Crystal record: Ag3AuSe2 (R32)

The starting structure is a calculated one from the Alexandria database (agm002185007).

Method
Our DFT code relaxed the cell in r2SCAN, with our DFT code's soft PAW datasets, plane waves to 500 eV, Gaussian smearing of 0.1 eV. That geometry also served for the hybrid HSE06 (VASP). A copy was also relaxed with PBEsol (VASP).

Computing times, on virtual CPUs of a shared AMD EPYC server
Method | k-points | One run
r2SCAN (our DFT code) | 7×7×7 | not given
r2SCAN (GPAW) | 7×7×7 | 78 s on 6 CPUs
PBEsol (VASP) | 7×7×7 | not given
r2SCAN-L (VASP) | 7×7×7 | not given
SCAN (GPAW) | 7×7×7 | 3.4 min on 2 CPUs
HSE06 (VASP) | 6×6×6 | not given
One run is the wall time to compute the 6-atom cell from scratch, at fixed geometry with those k-points, plus any analysis of its bands, orbitals and charges, which differs between methods. HSE06 (VASP) takes its exact exchange from every second k-point along each axis.

The HSE06 k-mesh misses a band edge, which was reached by a step of 0.13 eV along the r2SCAN bands. The density of states is a broadened average over interpolated bands, and can be 20% or more from the value at the Fermi level itself.

Structure
The crystal is trigonal (R32). Its primitive cell in POSCAR format:
Ag3AuSe2
1.0
3.6884 2.1295 2.8386
-3.6884 2.1295 2.8386
0 -4.259 2.8386
Se Ag Au
2 3 1
Direct
0.2092 0.2092 0.2092
0.7908 0.7908 0.7908
0.7019 0.2981 0
0 0.7019 0.2981
0.2981 0 0.7019
0.5 0.5 0.5

Properties
Property | Method and value
Band gap (eV) | r2SCAN gives 0.17, HSE06 gives 0.65, PBEsol gives 0.00
Formation energy (eV/atom) | r2SCAN gives −0.115, PBEsol gives −0.022
Volume per atom (Å³) | r2SCAN gives 22.30, PBEsol gives 21.29
Density of states at E_F (states/eV per atom) | PBEsol gives 0.07

r2SCAN+SOC in our DFT code has no result, as its electronic state failed the program's own checks.

Experiment
A sample of this composition has been made, with a cell that fits I4132 (“Mössbauer spectroscopy of the Ag-Au chalcogenides petzite, fischesserite and uytenbogaardtite”, 1992).

Stability
At 0 K, the machine-learned potential SevenNet-l3i5 finds no imaginary vibration in a supercell of 48 atoms.